Relaxed structures: Pd6InSb

In Pd6InSb, one In atom in 6 was replaced by Zn, Ga or Pb. All runs used one cell of 48 atoms, in which the atoms and the lattice relaxed.

Pd6InSb (P-6m2), relaxed in r2SCAN:
{"group": "P-6m2", "cell": {"a": 5.677, "c": 4.601}, "sites": [["In", "1a", 0, 0, 0], ["Pd", "3j", 0.5003, 0.0006, 0], ["Pd", "3k", 0.1676, 0.3352, 0.5], ["Sb", "1f", "2/3", "1/3", 0.5]]}

Pd6InSb (P-6m2), relaxed in HSEsol:
{"group": "P-6m2", "cell": {"a": 5.608, "c": 4.55}, "sites": [["In", "1a", 0, 0, 0], ["Pd", "3j", 0.501, 0.0019, 0], ["Pd", "3k", 0.1674, 0.3348, 0.5], ["Sb", "1f", "2/3", "1/3", 0.5]]}

Zn substituting for In in Pd6InSb (P-6m2), 1 in 6, relaxed in r2SCAN:
{"group": "P-62m", "cell": {"a": 9.815, "c": 9.17}, "sites": [["In", "1b", 0, 0, 0.5], ["In", "2c", "1/3", "2/3", 0], ["In", "2d", "1/3", "2/3", 0.5], ["Pd", "3f", 0, 0.4994, 0], ["Pd", "3g", 0, 0.4988, 0.5], ["Pd", "6i", 0, 0.8348, 0.247], ["Pd", "6j", 0.1645, 0.8355, 0], ["Pd", "6k", 0.1657, 0.8336, 0.5], ["Pd", "12l", 0.1659, 0.6679, 0.2496], ["Sb", "6i", 0, 0.3322, 0.2492], ["Zn", "1a", 0, 0, 0]]}

Zn substituting for In in Pd6InSb (P-6m2), 1 in 6, relaxed in PBEsol:
{"group": "P-62m", "cell": {"a": 9.748, "c": 9.092}, "sites": [["In", "1b", 0, 0, 0.5], ["In", "2c", "1/3", "2/3", 0], ["In", "2d", "1/3", "2/3", 0.5], ["Pd", "3f", 0, 0.5, 0], ["Pd", "3g", 0, 0.5006, 0.5], ["Pd", "6i", 0, 0.1654, 0.247], ["Pd", "6j", 0.1641, 0.329, 0], ["Pd", "6k", 0.1653, 0.3321, 0.5], ["Pd", "12l", 0.1656, 0.4977, 0.2496], ["Sb", "6i", 0, 0.6676, 0.2493], ["Zn", "1a", 0, 0, 0]]}

Zn substituting for In in Pd6InSb (P-6m2), 1 in 6, relaxed in HSE06:
{"group": "P-62m", "cell": {"a": 9.798, "c": 9.176}, "sites": [["In", "1b", 0, 0, 0.5], ["In", "2c", "1/3", "2/3", 0], ["In", "2d", "1/3", "2/3", 0.5], ["Pd", "3f", 0, 0.4982, 0], ["Pd", "3g", 0, 0.4978, 0.5], ["Pd", "6i", 0, 0.8347, 0.2475], ["Pd", "6j", 0.164, 0.3296, 0], ["Pd", "6k", 0.1654, 0.3321, 0.5], ["Pd", "12l", 0.1663, 0.6679, 0.2497], ["Sb", "6i", 0, 0.3319, 0.249], ["Zn", "1a", 0, 0, 0]]}

Ga substituting for In in Pd6InSb (P-6m2), 1 in 6, relaxed in r2SCAN:
{"group": "P-62m", "cell": {"a": 9.814, "c": 9.177}, "sites": [["Ga", "1a", 0, 0, 0], ["In", "1b", 0, 0, 0.5], ["In", "2c", "1/3", "2/3", 0], ["In", "2d", "1/3", "2/3", 0.5], ["Pd", "3f", 0, 0.5005, 0], ["Pd", "3g", 0, 0.5006, 0.5], ["Pd", "6i", 0, 0.1647, 0.2459], ["Pd", "6j", 0.1637, 0.835, 0], ["Pd", "6k", 0.1655, 0.3318, 0.5], ["Pd", "12l", 0.1662, 0.4975, 0.2494], ["Sb", "6i", 0, 0.6659, 0.2511]]}

Ga substituting for In in Pd6InSb (P-6m2), 1 in 6, relaxed in PBEsol:
{"group": "P-62m", "cell": {"a": 9.747, "c": 9.103}, "sites": [["Ga", "1a", 0, 0, 0], ["In", "1b", 0, 0, 0.5], ["In", "2c", "1/3", "2/3", 0], ["In", "2d", "1/3", "2/3", 0.5], ["Pd", "3f", 0, 0.5, 0], ["Pd", "3g", 0, 0.4998, 0.5], ["Pd", "6i", 0, 0.835, 0.2461], ["Pd", "6j", 0.1642, 0.3288, 0], ["Pd", "6k", 0.1652, 0.8334, 0.5], ["Pd", "12l", 0.1659, 0.6686, 0.2494], ["Sb", "6i", 0, 0.3341, 0.2508]]}

Ga substituting for In in Pd6InSb (P-6m2), 1 in 6, relaxed in HSE06:
{"group": "P-62m", "cell": {"a": 9.795, "c": 9.182}, "sites": [["Ga", "1a", 0, 0, 0], ["In", "1b", 0, 0, 0.5], ["In", "2c", "1/3", "2/3", 0], ["In", "2d", "1/3", "2/3", 0.5], ["Pd", "3f", 0, 0.4982, 0], ["Pd", "3g", 0, 0.4984, 0.5], ["Pd", "6i", 0, 0.8354, 0.2459], ["Pd", "6j", 0.1628, 0.3286, 0], ["Pd", "6k", 0.1653, 0.3318, 0.5], ["Pd", "12l", 0.1666, 0.6688, 0.2492], ["Sb", "6i", 0, 0.3341, 0.2515]]}

Pb substituting for In in Pd6InSb (P-6m2), 1 in 6, relaxed in r2SCAN:
{"group": "P-62m", "cell": {"a": 9.845, "c": 9.225}, "sites": [["In", "1b", 0, 0, 0.5], ["In", "2c", "1/3", "2/3", 0], ["In", "2d", "1/3", "2/3", 0.5], ["Pb", "1a", 0, 0, 0], ["Pd", "3f", 0, 0.4997, 0], ["Pd", "3g", 0, 0.5002, 0.5], ["Pd", "6i", 0, 0.8312, 0.2517], ["Pd", "6j", 0.1678, 0.337, 0], ["Pd", "6k", 0.1663, 0.3339, 0.5], ["Pd", "12l", 0.1658, 0.6662, 0.2502], ["Sb", "6i", 0, 0.3348, 0.2514]]}

Pb substituting for In in Pd6InSb (P-6m2), 1 in 6, relaxed in PBEsol:
{"group": "P-62m", "cell": {"a": 9.775, "c": 9.148}, "sites": [["In", "1b", 0, 0, 0.5], ["In", "2c", "1/3", "2/3", 0], ["In", "2d", "1/3", "2/3", 0.5], ["Pb", "1a", 0, 0, 0], ["Pd", "3f", 0, 0.5001, 0], ["Pd", "3g", 0, 0.5006, 0.5], ["Pd", "6i", 0, 0.8311, 0.2515], ["Pd", "6j", 0.168, 0.3365, 0], ["Pd", "6k", 0.1666, 0.3337, 0.5], ["Pd", "12l", 0.1655, 0.6664, 0.2502], ["Sb", "6i", 0, 0.3347, 0.2511]]}

Pb substituting for In in Pd6InSb (P-6m2), 1 in 6, relaxed in HSE06:
{"group": "P-62m", "cell": {"a": 9.824, "c": 9.225}, "sites": [["In", "1b", 0, 0, 0.5], ["In", "2c", "1/3", "2/3", 0], ["In", "2d", "1/3", "2/3", 0.5], ["Pb", "1a", 0, 0, 0], ["Pd", "3f", 0, 0.501, 0], ["Pd", "3g", 0, 0.5006, 0.5], ["Pd", "6i", 0, 0.1681, 0.2511], ["Pd", "6j", 0.1663, 0.83, 0], ["Pd", "6k", 0.1653, 0.8316, 0.5], ["Pd", "12l", 0.1662, 0.4996, 0.2501], ["Sb", "6i", 0, 0.6648, 0.2518]]}

Pb substituting for In in Pd6InSb (P-6m2), 1 in 6, relaxed in HSEsol:
{"group": "P-62m", "cell": {"a": 9.723, "c": 9.12}, "sites": [["In", "1b", 0, 0, 0.5], ["In", "2c", "1/3", "2/3", 0], ["In", "2d", "1/3", "2/3", 0.5], ["Pb", "1a", 0, 0, 0], ["Pd", "3f", 0, 0.5008, 0], ["Pd", "3g", 0, 0.5002, 0.5], ["Pd", "6i", 0, 0.1682, 0.2511], ["Pd", "6j", 0.1665, 0.8304, 0], ["Pd", "6k", 0.1656, 0.8319, 0.5], ["Pd", "12l", 0.1661, 0.4995, 0.2501], ["Sb", "6i", 0, 0.6649, 0.2517]]}
